Relaxed structures: PdCu

In PdCu, one Pd atom in 16 was replaced by Na, Rh or Hf. All runs used one cell of 32 atoms, in which the atoms and the lattice relaxed.

Na substituting for Pd in PdCu (Pm-3m), 1 in 16, relaxed in r2SCAN:
{"group": "Fm-3m", "cell": {"a": 11.952}, "sites": [["Cu", "32f", 0.125, 0.125, 0.375], ["Cu", "32f", 0.1276, 0.1276, 0.1276], ["Na", "4a", 0, 0, 0], ["Pd", "4b", 0, 0, 0.5], ["Pd", "8c", 0.25, 0.25, 0.25], ["Pd", "24d", 0, 0.25, 0.25], ["Pd", "24e", 0, 0, 0.2488]]}

Na substituting for Pd in PdCu (Pm-3m), 1 in 16, relaxed in PBEsol:
{"group": "Fm-3m", "cell": {"a": 11.881}, "sites": [["Cu", "32f", 0.1251, 0.1251, 0.3749], ["Cu", "32f", 0.1274, 0.1274, 0.1274], ["Na", "4a", 0, 0, 0], ["Pd", "4b", 0, 0, 0.5], ["Pd", "8c", 0.25, 0.25, 0.25], ["Pd", "24d", 0, 0.25, 0.25], ["Pd", "24e", 0, 0, 0.2495]]}

Na substituting for Pd in PdCu (Pm-3m), 1 in 16, relaxed in HSE06:
{"group": "Fm-3m", "cell": {"a": 12.041}, "sites": [["Cu", "32f", 0.1251, 0.1251, 0.3749], ["Cu", "32f", 0.1278, 0.1278, 0.1278], ["Na", "4a", 0, 0, 0], ["Pd", "4b", 0, 0, 0.5], ["Pd", "8c", 0.25, 0.25, 0.25], ["Pd", "24d", 0, 0.25, 0.25], ["Pd", "24e", 0, 0, 0.2493]]}

Rh substituting for Pd in PdCu (Pm-3m), 1 in 16, relaxed in r2SCAN:
{"group": "Fm-3m", "cell": {"a": 11.909}, "sites": [["Cu", "32f", 0.1243, 0.1243, 0.1243], ["Cu", "32f", 0.1248, 0.1248, 0.3752], ["Pd", "4b", 0, 0, 0.5], ["Pd", "8c", 0.25, 0.25, 0.25], ["Pd", "24d", 0, 0.25, 0.25], ["Pd", "24e", 0, 0, 0.2497], ["Rh", "4a", 0, 0, 0]]}

Rh substituting for Pd in PdCu (Pm-3m), 1 in 16, relaxed in PBEsol:
{"group": "Fm-3m", "cell": {"a": 11.839}, "sites": [["Cu", "32f", 0.1245, 0.1245, 0.1245], ["Cu", "32f", 0.1248, 0.1248, 0.3752], ["Pd", "4b", 0, 0, 0.5], ["Pd", "8c", 0.25, 0.25, 0.25], ["Pd", "24d", 0, 0.25, 0.25], ["Pd", "24e", 0, 0, 0.2496], ["Rh", "4a", 0, 0, 0]]}

Rh substituting for Pd in PdCu (Pm-3m), 1 in 16, relaxed in HSE06:
{"group": "Fm-3m", "cell": {"a": 11.994}, "sites": [["Cu", "32f", 0.1243, 0.1243, 0.1243], ["Cu", "32f", 0.1248, 0.1248, 0.3752], ["Pd", "4b", 0, 0, 0.5], ["Pd", "8c", 0.25, 0.25, 0.25], ["Pd", "24d", 0, 0.25, 0.25], ["Pd", "24e", 0, 0, 0.2494], ["Rh", "4a", 0, 0, 0]]}

Hf substituting for Pd in PdCu (Pm-3m), 1 in 16, relaxed in r2SCAN:
{"group": "Fm-3m", "cell": {"a": 11.963}, "sites": [["Cu", "32f", 0.1243, 0.1243, 0.3757], ["Cu", "32f", 0.1285, 0.1285, 0.1285], ["Hf", "4a", 0, 0, 0], ["Pd", "4b", 0, 0, 0.5], ["Pd", "8c", 0.25, 0.25, 0.25], ["Pd", "24d", 0, 0.25, 0.25], ["Pd", "24e", 0, 0, 0.2445]]}

Hf substituting for Pd in PdCu (Pm-3m), 1 in 16, relaxed in PBEsol:
{"group": "Fm-3m", "cell": {"a": 11.892}, "sites": [["Cu", "32f", 0.1244, 0.1244, 0.3756], ["Cu", "32f", 0.1283, 0.1283, 0.1283], ["Hf", "4a", 0, 0, 0], ["Pd", "4b", 0, 0, 0.5], ["Pd", "8c", 0.25, 0.25, 0.25], ["Pd", "24d", 0, 0.25, 0.25], ["Pd", "24e", 0, 0, 0.2452]]}

Hf substituting for Pd in PdCu (Pm-3m), 1 in 16, relaxed in HSE06:
{"group": "Fm-3m", "cell": {"a": 12.045}, "sites": [["Cu", "32f", 0.1243, 0.1243, 0.3757], ["Cu", "32f", 0.1292, 0.1292, 0.1292], ["Hf", "4a", 0, 0, 0], ["Pd", "4b", 0, 0, 0.5], ["Pd", "8c", 0.25, 0.25, 0.25], ["Pd", "24d", 0, 0.25, 0.25], ["Pd", "24e", 0, 0, 0.2418]]}
